Hexagonal VCoSi from first principles

The starting structure is a calculated one from the Open Quantum Materials Database.

Our DFT code relaxed the cell in r2SCAN, with our DFT code's soft PAW datasets, plane waves to 500 eV, Gaussian smearing of 0.1 eV. A copy was also relaxed with the hybrid HSE06 (our DFT code) and PBEsol (our DFT code).

Computing times, on virtual CPUs of a shared Intel Xeon server
Method | k-points | One run
r2SCAN (our DFT code) | 11×11×7 | 63 s on 1 CPU
r2SCAN (VASP) | 11×11×7 | not given
PBEsol (our DFT code) | 11×11×7 | 42 s on 1 CPU
r2SCAN (our DFT code, second run) | 11×11×7 | 2.1 min on 1 CPU
TM (VASP) | 11×11×7 | not given
HSE06 (our DFT code) | 9×9×6 | 82 s on 4 CPUs
RPA@r2SCAN (VASP) | n/a | not given
One run is the wall time to compute the 6-atom cell from scratch, at fixed geometry with those k-points, plus any analysis of its bands, orbitals and charges, which differs between methods. The RPA's time for a cell covers about twenty starts of its program, on the primitive cell and several k-meshes, which count as one run.

The properties listed below are for a state with no moment on Co. HSE06 tends to make a metal's bands too wide and its moments too large, so a GGA is often nearer to measurement. The density of states is a broadened average over interpolated bands, and can be 20% or more from the value at the Fermi level itself.

Property | Method and value
Formation energy (eV/atom) | r2SCAN gives −0.467, HSE06 gives −0.367, PBEsol gives −0.585
Volume per atom (Å³) | r2SCAN gives 12.13, HSE06 gives 11.89, PBEsol gives 11.94
Density of states at E_F (states/eV per atom) | r2SCAN gives 0.27, HSE06 gives 0.18, PBEsol gives 0.36
Highest phonon at Γ (cm⁻¹) | PBEsol gives 411

It has no band gap in r2SCAN, and the states at the Fermi level are mainly V d and Co d. It has none in HSE06 either. The machine-learned potential MACE-MPA-0 has no result, as it relaxes the parent to another structure.

A sample of this composition has been made, with a cell that fits Pnma (Landrum et al., 1998).

At 0 K, PBEsol finds no imaginary vibration at the zone centre. The RPA's numerical error is about 5 meV per atom in a crystal with a clear gap and 15 in one without, or at times three times that, so it doesn't resolve smaller differences. Its formation energies count from magnetic elements whose own energies can be 0.1 to 0.2 eV per atom off. In RPA@r2SCAN (VASP), at the r2SCAN geometry, this crystal's formation energy from the elements is −0.430 eV/atom.

data_VCoSi
_symmetry_space_group_name_H-M 'P63mc'
_symmetry_Int_Tables_number 186
_cell_length_a 3.847
_cell_length_b 3.847
_cell_length_c 5.679
_cell_angle_alpha 90
_cell_angle_beta 90
_cell_angle_gamma 120
loop_
_atom_site_label
_atom_site_fract_x
_atom_site_fract_y
_atom_site_fract_z
Si1 0.6667 0.3333 0.2544
V1 0 0 0.0006
Co1 0.3333 0.6667 0.1561